Relaxed structures: ScBi3Sb2Te9

In ScBi3Sb2Te9, every Te atom was replaced by S or Se. Each began in the structure of ScBi3Sb2Te9, and the atoms and the lattice relaxed within its symmetry.

ScBi3Sb2Te9 (P3m1), relaxed in LDA (VASP):
{"group": "P3m1", "cell": {"a": 4.266, "c": 29.889}, "sites": [["Bi", "1a", 0, 0, 0.7353], ["Bi", "1b", "1/3", "2/3", 0.5983], ["Bi", "1c", "2/3", "1/3", 0.0661], ["Sb", "1b", "1/3", "2/3", 0.3971], ["Sb", "1c", "2/3", "1/3", 0.2676], ["Sc", "1a", 0, 0, 0.9365], ["Te", "1a", 0, 0, 0.1241], ["Te", "1a", 0, 0, 0.3313], ["Te", "1a", 0, 0, 0.5385], ["Te", "1b", "1/3", "2/3", 0.2104], ["Te", "1b", "1/3", "2/3", 0.7935], ["Te", "1b", "1/3", "2/3", 0.994], ["Te", "1c", "2/3", "1/3", 0.4536], ["Te", "1c", "2/3", "1/3", 0.6654], ["Te", "1c", "2/3", "1/3", 0.8884]]}

ScBi3Sb2Te9 (P3m1), relaxed in vdW-DF2 (VASP):
{"group": "P3m1", "cell": {"a": 4.521, "c": 32.423}, "sites": [["Bi", "1a", 0, 0, 0.735], ["Bi", "1b", "1/3", "2/3", 0.6011], ["Bi", "1c", "2/3", "1/3", 0.0632], ["Sb", "1b", "1/3", "2/3", 0.3964], ["Sb", "1c", "2/3", "1/3", 0.2681], ["Sc", "1a", 0, 0, 0.9364], ["Te", "1a", 0, 0, 0.1171], ["Te", "1a", 0, 0, 0.3313], ["Te", "1a", 0, 0, 0.5456], ["Te", "1b", "1/3", "2/3", 0.2145], ["Te", "1b", "1/3", "2/3", 0.7895], ["Te", "1b", "1/3", "2/3", 0.9927], ["Te", "1c", "2/3", "1/3", 0.4494], ["Te", "1c", "2/3", "1/3", 0.667], ["Te", "1c", "2/3", "1/3", 0.8929]]}

ScBi3Sb2S9 (P3m1), relaxed in rev-vdW-DF2 (Quantum ESPRESSO):
{"group": "P3m1", "cell": {"a": 3.934, "c": 27.676}, "sites": [["Bi", "1a", 0, 0, 0.7369], ["Bi", "1b", "1/3", "2/3", 0.5993], ["Bi", "1c", "2/3", "1/3", 0.0636], ["S", "1a", 0, 0, 0.1173], ["S", "1a", 0, 0, 0.3312], ["S", "1a", 0, 0, 0.5446], ["S", "1b", "1/3", "2/3", 0.2142], ["S", "1b", "1/3", "2/3", 0.791], ["S", "1b", "1/3", "2/3", 0.9926], ["S", "1c", "2/3", "1/3", 0.4488], ["S", "1c", "2/3", "1/3", 0.6675], ["S", "1c", "2/3", "1/3", 0.8949], ["Sb", "1b", "1/3", "2/3", 0.397], ["Sb", "1c", "2/3", "1/3", 0.2663], ["Sc", "1a", 0, 0, 0.9348]]}

ScBi3Sb2S9 (P3m1), relaxed in r2SCAN+D3(BJ) (VASP):
{"group": "P3m1", "cell": {"a": 3.916, "c": 27.833}, "sites": [["Bi", "1a", 0, 0, 0.7366], ["Bi", "1b", "1/3", "2/3", 0.6], ["Bi", "1c", "2/3", "1/3", 0.0632], ["S", "1a", 0, 0, 0.1158], ["S", "1a", 0, 0, 0.3312], ["S", "1a", 0, 0, 0.5465], ["S", "1b", "1/3", "2/3", 0.2165], ["S", "1b", "1/3", "2/3", 0.7896], ["S", "1b", "1/3", "2/3", 0.993], ["S", "1c", "2/3", "1/3", 0.4463], ["S", "1c", "2/3", "1/3", 0.6678], ["S", "1c", "2/3", "1/3", 0.8952], ["Sb", "1b", "1/3", "2/3", 0.3959], ["Sb", "1c", "2/3", "1/3", 0.2673], ["Sc", "1a", 0, 0, 0.935]]}

ScBi3Sb2S9 (P3m1), relaxed in vdW-DF2 (VASP):
{"group": "P3m1", "cell": {"a": 4.073, "c": 28.71}, "sites": [["Bi", "1a", 0, 0, 0.7373], ["Bi", "1b", "1/3", "2/3", 0.6001], ["Bi", "1c", "2/3", "1/3", 0.0628], ["S", "1a", 0, 0, 0.1146], ["S", "1a", 0, 0, 0.331], ["S", "1a", 0, 0, 0.5474], ["S", "1b", "1/3", "2/3", 0.2155], ["S", "1b", "1/3", "2/3", 0.7895], ["S", "1b", "1/3", "2/3", 0.9919], ["S", "1c", "2/3", "1/3", 0.4472], ["S", "1c", "2/3", "1/3", 0.6682], ["S", "1c", "2/3", "1/3", 0.897], ["Sb", "1b", "1/3", "2/3", 0.3972], ["Sb", "1c", "2/3", "1/3", 0.2658], ["Sc", "1a", 0, 0, 0.9344]]}

ScBi3Sb2Se9 (P3m1), relaxed in rev-vdW-DF2 (Quantum ESPRESSO):
{"group": "P3m1", "cell": {"a": 4.076, "c": 28.823}, "sites": [["Bi", "1a", 0, 0, 0.7358], ["Bi", "1b", "1/3", "2/3", 0.5987], ["Bi", "1c", "2/3", "1/3", 0.0646], ["Sb", "1b", "1/3", "2/3", 0.3971], ["Sb", "1c", "2/3", "1/3", 0.2669], ["Sc", "1a", 0, 0, 0.9357], ["Se", "1a", 0, 0, 0.12], ["Se", "1a", 0, 0, 0.3313], ["Se", "1a", 0, 0, 0.5421], ["Se", "1b", "1/3", "2/3", 0.2126], ["Se", "1b", "1/3", "2/3", 0.7916], ["Se", "1b", "1/3", "2/3", 0.9933], ["Se", "1c", "2/3", "1/3", 0.451], ["Se", "1c", "2/3", "1/3", 0.6664], ["Se", "1c", "2/3", "1/3", 0.8927]]}

ScBi3Sb2Se9 (P3m1), relaxed in r2SCAN+D3(BJ) (VASP):
{"group": "P3m1", "cell": {"a": 4.052, "c": 29.056}, "sites": [["Bi", "1a", 0, 0, 0.7355], ["Bi", "1b", "1/3", "2/3", 0.5999], ["Bi", "1c", "2/3", "1/3", 0.0636], ["Sb", "1b", "1/3", "2/3", 0.396], ["Sb", "1c", "2/3", "1/3", 0.268], ["Sc", "1a", 0, 0, 0.9358], ["Se", "1a", 0, 0, 0.1179], ["Se", "1a", 0, 0, 0.3314], ["Se", "1a", 0, 0, 0.5446], ["Se", "1b", "1/3", "2/3", 0.2151], ["Se", "1b", "1/3", "2/3", 0.7902], ["Se", "1b", "1/3", "2/3", 0.9935], ["Se", "1c", "2/3", "1/3", 0.4485], ["Se", "1c", "2/3", "1/3", 0.667], ["Se", "1c", "2/3", "1/3", 0.8932]]}

ScBi3Sb2Se9 (P3m1), relaxed in LDA (VASP):
{"group": "P3m1", "cell": {"a": 4.014, "c": 27.898}, "sites": [["Bi", "1a", 0, 0, 0.7365], ["Bi", "1b", "1/3", "2/3", 0.5972], ["Bi", "1c", "2/3", "1/3", 0.0661], ["Sb", "1b", "1/3", "2/3", 0.3977], ["Sb", "1c", "2/3", "1/3", 0.2661], ["Sc", "1a", 0, 0, 0.9355], ["Se", "1a", 0, 0, 0.1232], ["Se", "1a", 0, 0, 0.3311], ["Se", "1a", 0, 0, 0.5388], ["Se", "1b", "1/3", "2/3", 0.2103], ["Se", "1b", "1/3", "2/3", 0.7937], ["Se", "1b", "1/3", "2/3", 0.9935], ["Se", "1c", "2/3", "1/3", 0.453], ["Se", "1c", "2/3", "1/3", 0.6659], ["Se", "1c", "2/3", "1/3", 0.8913]]}

ScBi3Sb2Se9 (P3m1), relaxed in vdW-DF2 (VASP):
{"group": "P3m1", "cell": {"a": 4.239, "c": 30.109}, "sites": [["Bi", "1a", 0, 0, 0.7364], ["Bi", "1b", "1/3", "2/3", 0.6002], ["Bi", "1c", "2/3", "1/3", 0.0632], ["Sb", "1b", "1/3", "2/3", 0.3971], ["Sb", "1c", "2/3", "1/3", 0.2665], ["Sc", "1a", 0, 0, 0.9351], ["Se", "1a", 0, 0, 0.1165], ["Se", "1a", 0, 0, 0.3311], ["Se", "1a", 0, 0, 0.5457], ["Se", "1b", "1/3", "2/3", 0.2141], ["Se", "1b", "1/3", "2/3", 0.7902], ["Se", "1b", "1/3", "2/3", 0.9921], ["Se", "1c", "2/3", "1/3", 0.4491], ["Se", "1c", "2/3", "1/3", 0.6675], ["Se", "1c", "2/3", "1/3", 0.8949]]}
